Ni7Au2 (P-62m)

Ni7Au2 was modelled from Ni7Cu2 (P-62m) by replacing Cu by Au.

Structure relaxed by PBEsol in our DFT code. Also run on that structure: SCAN+rVV10 (VASP). Relaxed separately: the hybrid HSE06 (our DFT code) and the machine-learned potential MACE-MPA-0.

Computing times, on virtual CPUs of a shared AMD EPYC server
Method | k-points | One run
PBEsol (our DFT code) | 5×5×12 | 81 s on 1 CPU
SCAN+rVV10 (VASP) | 5×5×12 | not given
r2SCAN (our DFT code) | 5×5×12 | 78 s on 1 CPU
HSE06 (our DFT code) | 5×5×11 | 3.1 min on 12 CPUs
MACE-MPA-0 | n/a | 2 s on 1 CPU
PBEsol+DMFT (w2dynamics) | 20×8×8 | not given
One run is the wall time to compute the 9-atom cell from scratch, at fixed geometry with those k-points, plus any analysis of its bands, orbitals and charges, which differs between methods. DMFT's k-points and times are for primitive cells, which can have fewer atoms, and one run covers its bands and all the iterations of its loop.

HSE06 tends to make a metal's bands too wide and its moments too large, so a GGA is often nearer to measurement. SCAN+rVV10 is the meta-GGA SCAN with nonlocal correlation for dispersion forces. The density of states is a broadened average over interpolated bands, and can be 20% or more from the value at the Fermi level itself. Bulk Ni7Au2 was computed with parallel spins. At its relaxed geometry under PBEsol, one antiparallel start ends within 15 meV per magnetic atom, so the true order is left open.

Property | PBEsol | HSE06 | MACE-MPA-0 | SCAN+rVV10
Formation energy (eV/atom) | 0.182 | n/a | 0.171 | n/a
Spin moment per atom (μB) | 0.48 | 0.73 | n/a | 0.58
Volume per atom (Å³) | 12.21 | n/a | 12.79 | n/a
Bulk modulus (GPa) | 196 | n/a | 155 | n/a
Density of states at E_F (states/eV per atom) | 1.90 | 0.34 | n/a | 0.89
Shear modulus (GPa) | 26 | n/a | 30 | n/a

It has no band gap in PBEsol, and the states at the Fermi level are mainly Ni d. It has none in HSE06 either. Dynamical mean-field theory (PBEsol+DMFT in w2dynamics; U = 8.5 eV and J = 0.93 eV on Ni d) describes the paramagnet at 600 K. Such results depend on U and J. The paramagnet is a Fermi liquid. It has a mass enhancement of 2.6 and no large unscreened d moment.

A sample of this composition has been made, with a cell that fits Fm-3m (Dierner, 2020).

At 0 K, PBEsol finds no imaginary vibration at the zone centre, though r2SCAN in our DFT code finds it unstable against strain. In PBEsol it is unstable against its elements.

{"space_group": "P-62m (No. 189)", "abc_angstrom": [7.024, 7.024, 2.573], "angles": [90, 90, 120], "sites": [["Ni", "1a", 0, 0, 0], ["Ni", "3f", 0, 0.3401, 0], ["Ni", "3g", 0, 0.716, 0.5], ["Au", "2d", 0.3333, 0.6667, 0.5]]}